Relaxed structures: CaMoO4

Biaxial strain was applied to CaMoO4 in the (001) plane. Positive strain is tensile. The atoms and the rest of the lattice relaxed, so that the only stress is the imposed one.

CaMoO4 (I41/a), relaxed in optB86b-vdW+U (VASP):
{"group": "I4_1/a", "origin": 2, "cell": {"a": 5.236, "c": 11.376}, "sites": [["Ca", "4b", 0, 0.25, 0.625], ["Mo", "4a", 0, 0.25, 0.125], ["O", "16f", 0.1537, 0.4935, 0.2106]]}

CaMoO4 (I41/a), -2% biaxial strain in the (001) plane, relaxed in r2SCAN (our DFT code):
{"group": "I4_1/a", "origin": 2, "cell": {"a": 5.122, "c": 11.566}, "sites": [["Ca", "4a", 0, 0.25, 0.125], ["Mo", "4b", 0, 0.25, 0.625], ["O", "16f", 0.1538, 0.4955, 0.7089]]}

CaMoO4 (I41/a), -2% biaxial strain in the (001) plane, relaxed in optB86b-vdW+U (VASP):
{"group": "I4_1/a", "origin": 2, "cell": {"a": 5.131, "c": 11.56}, "sites": [["Ca", "4a", 0, 0.25, 0.125], ["Mo", "4b", 0, 0.25, 0.625], ["O", "16f", 0.1566, 0.4964, 0.7098]]}

CaMoO4 (I41/a), -2% biaxial strain in the (001) plane, relaxed in SCAN (VASP):
{"group": "I4_1/a", "origin": 2, "cell": {"a": 5.111, "c": 11.515}, "sites": [["Ca", "4a", 0, 0.25, 0.125], ["Mo", "4b", 0, 0.25, 0.625], ["O", "16f", 0.1542, 0.4954, 0.7093]]}

CaMoO4 (I41/a), -1% biaxial strain in the (001) plane, relaxed in optB86b-vdW+U (VASP):
{"group": "I4_1/a", "origin": 2, "cell": {"a": 5.183, "c": 11.465}, "sites": [["Ca", "4a", 0, 0.25, 0.125], ["Mo", "4b", 0, 0.25, 0.625], ["O", "16f", 0.1553, 0.495, 0.7102]]}

CaMoO4 (I41/a), -1% biaxial strain in the (001) plane, relaxed in SCAN (VASP):
{"group": "I4_1/a", "origin": 2, "cell": {"a": 5.163, "c": 11.431}, "sites": [["Ca", "4a", 0, 0.25, 0.125], ["Mo", "4b", 0, 0.25, 0.625], ["O", "16f", 0.1527, 0.4939, 0.7097]]}

CaMoO4 (I41/a), +1% biaxial strain in the (001) plane, relaxed in r2SCAN (our DFT code):
{"group": "I4_1/a", "origin": 2, "cell": {"a": 5.279, "c": 11.298}, "sites": [["Ca", "4a", 0, 0.25, 0.125], ["Mo", "4b", 0, 0.25, 0.625], ["O", "16f", 0.1484, 0.4911, 0.7103]]}

CaMoO4 (I41/a), +1% biaxial strain in the (001) plane, relaxed in optB86b-vdW+U (VASP):
{"group": "I4_1/a", "origin": 2, "cell": {"a": 5.288, "c": 11.292}, "sites": [["Ca", "4a", 0, 0.25, 0.125], ["Mo", "4b", 0, 0.25, 0.625], ["O", "16f", 0.1516, 0.4921, 0.7111]]}

CaMoO4 (I41/a), +1% biaxial strain in the (001) plane, relaxed in SCAN (VASP):
{"group": "I4_1/a", "origin": 2, "cell": {"a": 5.267, "c": 11.256}, "sites": [["Ca", "4a", 0, 0.25, 0.125], ["Mo", "4b", 0, 0.25, 0.625], ["O", "16f", 0.1492, 0.491, 0.7106]]}

CaMoO4 (I41/a), +2% biaxial strain in the (001) plane, relaxed in r2SCAN (our DFT code):
{"group": "I4_1/a", "origin": 2, "cell": {"a": 5.331, "c": 11.219}, "sites": [["Ca", "4a", 0, 0.25, 0.125], ["Mo", "4b", 0, 0.25, 0.625], ["O", "16f", 0.1458, 0.4897, 0.7109]]}

CaMoO4 (I41/a), +2% biaxial strain in the (001) plane, relaxed in optB86b-vdW+U (VASP):
{"group": "I4_1/a", "origin": 2, "cell": {"a": 5.34, "c": 11.213}, "sites": [["Ca", "4a", 0, 0.25, 0.125], ["Mo", "4b", 0, 0.25, 0.625], ["O", "16f", 0.1492, 0.4908, 0.7117]]}

CaMoO4 (I41/a), +2% biaxial strain in the (001) plane, relaxed in SCAN (VASP):
{"group": "I4_1/a", "origin": 2, "cell": {"a": 5.32, "c": 11.18}, "sites": [["Ca", "4a", 0, 0.25, 0.125], ["Mo", "4b", 0, 0.25, 0.625], ["O", "16f", 0.1466, 0.4896, 0.7112]]}

CaMoO4 (I41/a), +2% biaxial strain in the (001) plane, other dimensions held, relaxed in r2SCAN (our DFT code):
{"group": "I4_1/a", "origin": 2, "cell": {"a": 5.331, "c": 11.382}, "sites": [["Ca", "4a", 0, 0.25, 0.125], ["Mo", "4b", 0, 0.25, 0.625], ["O", "16f", 0.1444, 0.4905, 0.7098]]}

CaMoO4 (I41/a), +2% biaxial strain in the (001) plane, other dimensions held, relaxed in optB86b-vdW+U (VASP):
{"group": "I4_1/a", "origin": 2, "cell": {"a": 5.34, "c": 11.376}, "sites": [["Ca", "4a", 0, 0.25, 0.125], ["Mo", "4b", 0, 0.25, 0.625], ["O", "16f", 0.1476, 0.4917, 0.7106]]}

CaMoO4 (I41/a), +2% biaxial strain in the (001) plane, other dimensions held, relaxed in SCAN (VASP):
{"group": "I4_1/a", "origin": 2, "cell": {"a": 5.32, "c": 11.344}, "sites": [["Ca", "4a", 0, 0.25, 0.125], ["Mo", "4b", 0, 0.25, 0.625], ["O", "16f", 0.1452, 0.4904, 0.7101]]}
